Crystal record: ZrPt5As (P4/mmm)

ZrPt5As was modelled from ZrPd5As (P4/mmm) by replacing Pd by Pt.

Method
We optimised the atoms and lattice with plane-wave r2SCAN in our DFT code, keeping the symmetry. For comparison we relaxed it with PBEsol (our DFT code).

Computing times, on virtual CPUs of a shared AMD EPYC server
Method | k-points | One run
r2SCAN (our DFT code) | 9×9×5 | 41 s on 1 CPU
PBEsol (our DFT code) | 9×9×5 | 29 s on 1 CPU
r2SCAN+rVV10 (VASP) | 9×9×5 | not given
OFR2 (VASP) | 9×9×5 | not given
HSE06 (our DFT code) | 7×7×4 | 37 s on 4 CPUs
One run is the wall time to compute the 7-atom cell from scratch, at fixed geometry with those k-points, plus any analysis of its bands, orbitals and charges, which differs between methods.

The resistivity is only the part that phonons cause in a perfect, ordered crystal, by the Boltzmann equation with harmonic phonons and no thermal expansion. In tests, half of 74 compounds measured 1.1 to 2 times r2SCAN's value, or 1.2 to 2.1 times PBEsol's, in part from their defects. A quarter measured more, carbides often several times as much, and a few about a third less than was computed. Spin-orbit coupling is left out, and can matter with Pt: in tests with Ta, W, Re, Ir and Pt, leaving it out put the resistivity 4 to 36% low. The mean over directions is the inverse of the mean conductivity, and is near a polycrystal's value.

Structure
The crystal is tetragonal (P4/mmm). Its primitive cell in extended XYZ format, in Å:
7
Lattice="4.0295 0 0 0 4.0295 0 0 0 7.173" pbc="T T T"
As 2.015 2.015 3.586
Zr 0 0 0
Pt 2.015 2.015 0
Pt 0 2.015 2.002
Pt 0 2.015 5.171
Pt 2.015 0 2.002
Pt 2.015 0 5.171

Properties
Formation energy (eV/atom): r2SCAN gives −0.760, PBEsol gives −0.708
Volume per atom (Å³): r2SCAN gives 16.64, PBEsol gives 16.34
Resistivity from phonons at 300 K (mean over directions), in μΩ cm: r2SCAN gives 55.3, PBEsol gives 52.7
Bulk modulus (GPa): PBEsol gives 213

It has no band gap in r2SCAN. It has none in HSE06 either.

Stability
At 0 K, r2SCAN finds no imaginary vibration in a supercell of 126 atoms.